Relaxed structures: AlVO4

In AlVO4, every Al atom was replaced by Ga or In. Each began in the structure of AlVO4, and the atoms and the lattice relaxed within its symmetry.

AlVO4 (F-43m), relaxed in LDA+U (Quantum ESPRESSO):
{"group": "F-43m", "cell": {"a": 7.921}, "sites": [["Al", "4a", 0, 0, 0], ["O", "16e", 0.1266, 0.1266, 0.1266], ["V", "4c", 0.25, 0.25, 0.25]]}

AlVO4 (F-43m), relaxed in LAK (VASP):
{"group": "F-43m", "cell": {"a": 7.995}, "sites": [["Al", "4a", 0, 0, 0], ["O", "16e", 0.1261, 0.1261, 0.1261], ["V", "4c", 0.25, 0.25, 0.25]]}

AlVO4 (F-43m), relaxed in r2SCANh (VASP):
{"group": "F-43m", "cell": {"a": 7.933}, "sites": [["Al", "4a", 0, 0, 0], ["O", "16e", 0.1267, 0.1267, 0.8733], ["V", "4d", 0.25, 0.25, 0.75]]}

AlVO4 (F-43m), relaxed in PBEsol+U (SIESTA):
{"group": "F-43m", "cell": {"a": 8.024}, "sites": [["Al", "4a", 0, 0, 0], ["O", "16e", 0.1271, 0.1271, 0.1271], ["V", "4c", 0.25, 0.25, 0.25]]}

GaVO4 (F-43m), relaxed in PBEsol (VASP):
{"group": "F-43m", "cell": {"a": 8.119}, "sites": [["Ga", "4a", 0, 0, 0], ["O", "16e", 0.1291, 0.1291, 0.1291], ["V", "4c", 0.25, 0.25, 0.25]]}

GaVO4 (F-43m), relaxed in LDA+U (Quantum ESPRESSO):
{"group": "F-43m", "cell": {"a": 8.064}, "sites": [["Ga", "4a", 0, 0, 0], ["O", "16e", 0.1289, 0.1289, 0.1289], ["V", "4c", 0.25, 0.25, 0.25]]}

GaVO4 (F-43m), relaxed in LAK (VASP):
{"group": "F-43m", "cell": {"a": 8.197}, "sites": [["Ga", "4a", 0, 0, 0], ["O", "16e", 0.129, 0.129, 0.129], ["V", "4c", 0.25, 0.25, 0.25]]}

GaVO4 (F-43m), relaxed in r2SCANh (VASP):
{"group": "F-43m", "cell": {"a": 8.105}, "sites": [["Ga", "4a", 0, 0, 0], ["O", "16e", 0.1293, 0.1293, 0.1293], ["V", "4c", 0.25, 0.25, 0.25]]}

GaVO4 (F-43m), relaxed in PBEsol+U (SIESTA):
{"group": "F-43m", "cell": {"a": 8.17}, "sites": [["Ga", "4a", 0, 0, 0], ["O", "16e", 0.1293, 0.1293, 0.1293], ["V", "4c", 0.25, 0.25, 0.25]]}

InVO4 (F-43m), unstable to distortion according to a learned potential, relaxed in LAK (VASP):
{"group": "F-43m", "cell": {"a": 8.659}, "sites": [["In", "4a", 0, 0, 0], ["O", "16e", 0.1354, 0.1354, 0.1354], ["V", "4c", 0.25, 0.25, 0.25]]}

InVO4 (F-43m), unstable to distortion according to a learned potential, relaxed in r2SCANh (VASP):
{"group": "F-43m", "cell": {"a": 8.564}, "sites": [["In", "4a", 0, 0, 0], ["O", "16e", 0.1357, 0.1357, 0.8643], ["V", "4d", 0.25, 0.25, 0.75]]}

InVO4 (F-43m), unstable to distortion according to a learned potential, relaxed in PBEsol+U (SIESTA):
{"group": "F-43m", "cell": {"a": 8.642}, "sites": [["In", "4a", 0, 0, 0], ["O", "16e", 0.1358, 0.1358, 0.1358], ["V", "4c", 0.25, 0.25, 0.25]]}

GaVO4 (F-43m), held on the lattice of AlVO4, relaxed in HSE06 (our DFT code):
{"group": "F-43m", "cell": {"a": 7.923}, "sites": [["Ga", "4a", 0, 0, 0], ["O", "16e", 0.1291, 0.1291, 0.8709], ["V", "4d", 0.25, 0.25, 0.75]]}

GaVO4 (F-43m), held on the lattice of AlVO4, relaxed in PBEsol (VASP):
{"group": "F-43m", "cell": {"a": 7.971}, "sites": [["Ga", "4a", 0, 0, 0], ["O", "16e", 0.1286, 0.1286, 0.8714], ["V", "4d", 0.25, 0.25, 0.75]]}

GaVO4 (F-43m), held on the lattice of AlVO4, relaxed in r2SCAN (our DFT code):
{"group": "F-43m", "cell": {"a": 7.95}, "sites": [["Ga", "4a", 0, 0, 0], ["O", "16e", 0.1286, 0.1286, 0.8714], ["V", "4d", 0.25, 0.25, 0.75]]}

GaVO4 (F-43m), held on the lattice of AlVO4, relaxed in LAK (VASP):
{"group": "F-43m", "cell": {"a": 7.995}, "sites": [["Ga", "4a", 0, 0, 0], ["O", "16e", 0.1283, 0.1283, 0.8717], ["V", "4d", 0.25, 0.25, 0.75]]}

GaVO4 (F-43m), held on the lattice of AlVO4, relaxed in r2SCANh (VASP):
{"group": "F-43m", "cell": {"a": 7.933}, "sites": [["Ga", "4a", 0, 0, 0], ["O", "16e", 0.1287, 0.1287, 0.1287], ["V", "4c", 0.25, 0.25, 0.25]]}

GaVO4 (F-43m), held on the lattice of AlVO4, relaxed in PBEsol+U (SIESTA):
{"group": "F-43m", "cell": {"a": 8.024}, "sites": [["Ga", "4a", 0, 0, 0], ["O", "16e", 0.1287, 0.1287, 0.1287], ["V", "4c", 0.25, 0.25, 0.25]]}
